Computed properties of Hg2Zn2STe3 (Pm)

The starting structure is that of HgZnTe2 (R3m), with 1/4 of the Te replaced by S in one ordered arrangement.

Method
The geometry is from PBEsol (VASP, 450 eV cutoff) under symmetry constraints. Values from the machine-learned potential PET-OMAD-S follow a separate relaxation.

Computing times, on virtual CPUs of a shared server
Method | k-points | One run
PBEsol (VASP) | 4×6×4 | not given
r2SCAN+rVV10 (VASP) | 4×6×4 | not given
HSE06 (PySCF) | 2×3×2 | 3.5 h on 1 CPU
PET-OMAD-S | n/a | under 1 s on 1 CPU
One run is the wall time to compute the 8-atom cell from scratch, at fixed geometry with those k-points, plus any analysis of its bands, orbitals and charges, which differs between methods.

The formation energy's elemental references include the S8 molecule.

Structure
The crystal is monoclinic (Pm). Its primitive cell in POSCAR format:
Hg2Zn2STe3
1.0
2.4845 0 -7.0456
0 -4.3195 0
-7.5615 0 -0.0489
S Zn Te Hg
1 2 3 2
Direct
0.629 0.5 0.3898
0.5166 0 0.4851
0.9683 0.5 0.4845
0.1309 0 0.3943
0.6185 0 0.8538
0.1199 0.5 0.8516
0.0058 0 0.0122
0.5111 0.5 0.0287

Properties
Formation energy (eV/atom): PBEsol gives −0.251, PET-OMAD-S gives −0.257
Volume per atom (Å³): PBEsol gives 28.83, PET-OMAD-S gives 28.81

It has no band gap in PBEsol.

Stability
At 0 K, PET-OMAD-S finds a vibration that is very soft or unstable.